Relaxed structures: Zr5Ga3

The outermost plane of Ga on both faces of a (101) film of Zr5Ga3 was replaced by Al, Si or In. The film has 24 atoms in its cell. They relaxed, at the in-plane lattice that an earlier step gave it.

A (101) film of Zr5Ga3, about 7 Å thick, relaxed in PBEsol:
24
Lattice="8.0792 0 0 -0.8754 8.0316 0 0 0 19.3922" pbc="T T F"
Zr 1.292 2.043 6.848
Ga 6.751 1.19 7.213
Ga 5.099 5.069 7.168
Zr 2.353 5.106 7.282
Zr -0.723 6.769 7.326
Zr 4.153 2.339 7.537
Ga 1.856 7.936 7.81
Zr 7.368 3.832 8.154
Zr 4.458 7.374 8.785
Ga 1.872 3.206 9.325
Zr 0.357 0.761 9.519
Ga 5.883 1.955 9.696
Zr 1.369 5.929 9.696
Zr 4.42 4.363 9.873
Ga 6.686 6.134 10.067
Zr 3.346 1.125 10.607
Zr 7.589 3.634 11.238
Ga 3.311 6.631 11.583
Zr 6.453 0.276 11.855
Zr 2.43 3.94 12.066
Zr 0.444 6.819 12.11
Ga 0.985 1.512 12.225
Ga 5.029 2.734 12.179
Zr 5.593 5.432 12.544

A (101) film of Zr5Ga3, about 7 Å thick, with Al for the outermost Ga, relaxed in PBEsol:
24
Lattice="8.0792 0 0 -0.8754 8.0316 0 0 0 18.6924" pbc="T T F"
Zr 1.293 2.066 6.501
Al 5.084 5.044 6.665
Al 6.719 1.207 6.832
Zr 2.31 5.126 6.93
Zr -0.68 6.782 6.97
Zr 4.072 2.354 7.218
Ga 1.868 7.942 7.456
Zr 7.344 3.875 7.852
Zr 4.471 7.335 8.415
Ga 1.869 3.228 8.99
Zr 0.36 0.782 9.169
Ga 5.855 1.924 9.346
Zr 1.392 5.954 9.346
Zr 4.441 4.369 9.524
Ga 6.709 6.134 9.703
Zr 3.306 1.134 10.278
Zr 7.634 3.615 10.84
Ga 3.316 6.644 11.237
Zr 6.477 0.197 11.474
Zr 2.439 3.985 11.722
Zr 0.469 6.778 11.763
Al 5.049 2.705 11.861
Al 0.962 1.495 12.028
Zr 5.616 5.435 12.191

A (101) film of Zr5Ga3, about 7 Å thick, with Si for the outermost Ga, relaxed in PBEsol:
24
Lattice="8.0792 0 0 -0.8754 8.0316 0 0 0 18.6924" pbc="T T F"
Zr 1.265 1.977 6.463
Zr 2.435 5.093 6.942
Si 5.116 5.058 6.868
Zr 7.278 6.799 6.937
Si 6.827 1.157 6.95
Zr 4.295 2.364 7.122
Ga 1.837 7.959 7.498
Zr 7.34 3.773 7.805
Zr 4.457 7.359 8.399
Ga 1.901 3.189 8.927
Zr 0.34 0.778 9.205
Ga 5.862 1.931 9.346
Zr 1.351 5.909 9.346
Zr 4.439 4.348 9.487
Ga 6.666 6.161 9.766
Zr 3.331 1.122 10.294
Zr 7.533 3.6 10.887
Ga 3.336 6.614 11.194
Zr 6.462 0.42 11.57
Si 4.988 2.806 11.742
Si 0.972 1.528 11.825
Zr 2.469 3.867 11.755
Zr 0.422 6.899 11.751
Zr 5.53 5.397 12.229

A (101) film of Zr5Ga3, about 7 Å thick, with In for the outermost Ga, relaxed in PBEsol:
24
Lattice="8.0792 0 0 -0.8754 8.0316 0 0 0 18.6924" pbc="T T F"
In 5.095 5.042 6.357
In 6.614 1.218 6.534
Zr 1.317 2.091 6.513
Zr 2.253 5.137 6.918
Zr -0.626 6.779 6.95
Zr 3.988 2.383 7.301
Ga 1.882 7.949 7.466
Zr 7.328 3.911 7.884
Zr 4.483 7.313 8.405
Ga 1.857 3.252 9.019
Zr 0.366 0.796 9.112
Ga 5.85 1.918 9.346
Zr 1.408 5.973 9.346
Zr 4.453 4.376 9.58
Ga 6.734 6.124 9.673
Zr 3.283 1.143 10.288
Zr 7.671 3.603 10.808
Ga 3.322 6.658 11.226
Zr 6.514 0.117 11.391
Zr 2.43 4.038 11.742
Zr 0.485 6.722 11.774
In 5.071 2.601 12.158
Zr 5.638 5.461 12.179
In 0.959 1.506 12.336
